Relaxed structures: Cd2SSe

Films of Cd2SSe with (110) faces were cut to different thicknesses. Each has the bulk's composition, and bare surfaces. The in-plane lattice was held at the bulk's, and all atoms relaxed.

Cd2SSe (I41/amd), relaxed in PBEsol:
{"group": "I4_1/amd", "origin": 2, "cell": {"a": 5.519, "c": 11.016}, "sites": [["Cd", "8e", 0, 0.25, 0.1323], ["S", "4b", 0, 0.25, 0.375], ["Se", "4a", 0, 0.25, 0.875]]}

The (110) surface of Cd2SSe (I41/amd), 3.9 Å film, relaxed in r2SCAN:
8
Lattice="6.8205 -0.0003 0 -2.262 6.4345 0 0 0 14.9513" pbc="T T F"
Se -1.131 3.217 6.233
S 3.41 0 6.452
Cd 1.199 1.595 6.998
Cd 3.359 4.839 6.998
Cd 4.61 1.595 7.953
Cd -0.051 4.839 7.953
S 0 0 8.5
Se 2.279 3.217 8.719

The (110) surface of Cd2SSe (I41/amd), 3.9 Å film, relaxed in PBEsol:
8
Lattice="6.7506 0 0 -2.2385 6.3686 0 0 0 14.9513" pbc="T T F"
Se -1.119 3.184 6.237
S 3.375 0 6.456
Cd 1.186 1.58 6.993
Cd 3.326 4.789 6.993
Cd 4.561 1.58 7.958
Cd -0.049 4.789 7.958
S 0 0 8.495
Se 2.256 3.184 8.715

The (110) surface of Cd2SSe (I41/amd), 5.9 Å film, relaxed in r2SCAN:
12
Lattice="6.8205 -0.0003 0 -2.262 6.4345 0 0 0 16.9025" pbc="T T F"
Se -1.131 3.217 6.443
S 3.41 0 6.555
Cd 1.202 1.51 6.621
Cd 3.357 4.925 6.621
S 0 0 8.451
Cd 4.576 1.59 8.451
Se 2.279 3.217 8.451
Cd -0.017 4.844 8.451
Cd 1.026 1.634 10.281
S -1.131 3.217 10.348
Cd 3.533 4.8 10.281
Se 3.41 0 10.46

The (110) surface of Cd2SSe (I41/amd), 5.9 Å film, relaxed in PBEsol:
12
Lattice="6.7506 0 0 -2.2385 6.3686 0 0 0 16.9025" pbc="T T F"
Se -1.119 3.184 6.47
S 3.375 0 6.575
Cd 1.184 1.495 6.629
Cd 3.328 4.873 6.629
S 0 0 8.451
Cd 4.531 1.573 8.451
Se 2.256 3.184 8.451
Cd -0.019 4.796 8.451
Cd 1.018 1.613 10.273
S -1.119 3.184 10.327
Cd 3.494 4.756 10.273
Se 3.375 0 10.433

The (110) surface of Cd2SSe (I41/amd), 7.8 Å film, relaxed in r2SCAN:
16
Lattice="6.8205 -0.0003 0 -2.262 6.4345 0 0 0 18.8538" pbc="T T F"
Se -1.131 3.217 6.296
S 3.41 0 6.431
Cd 1.199 1.537 6.787
Cd 3.359 4.897 6.787
Cd 4.596 1.592 8.097
Cd -0.038 4.842 8.097
S 0 0 8.438
Se 2.279 3.217 8.527
Se 3.41 0 10.327
S -1.131 3.217 10.416
Cd 1.093 1.625 10.756
Cd 3.465 4.809 10.756
Cd 4.49 1.68 12.067
Cd 0.068 4.754 12.067
S 2.279 3.217 12.423
Se 0 0 12.558

The (110) surface of Cd2SSe (I41/amd), 7.8 Å film, relaxed in PBEsol:
16
Lattice="6.7506 0 0 -2.2385 6.3686 0 0 0 18.8538" pbc="T T F"
Se -1.119 3.184 6.335
S 3.375 0 6.467
Cd 1.186 1.52 6.81
Cd 3.326 4.849 6.81
Cd 4.551 1.576 8.13
Cd -0.039 4.793 8.13
S 0 0 8.469
Se 2.256 3.184 8.556
Se 3.375 0 10.298
S -1.119 3.184 10.384
Cd 1.08 1.608 10.724
Cd 3.432 4.76 10.724
Cd 4.446 1.665 12.044
Cd 0.067 4.704 12.044
S 2.256 3.184 12.387
Se 0 0 12.519
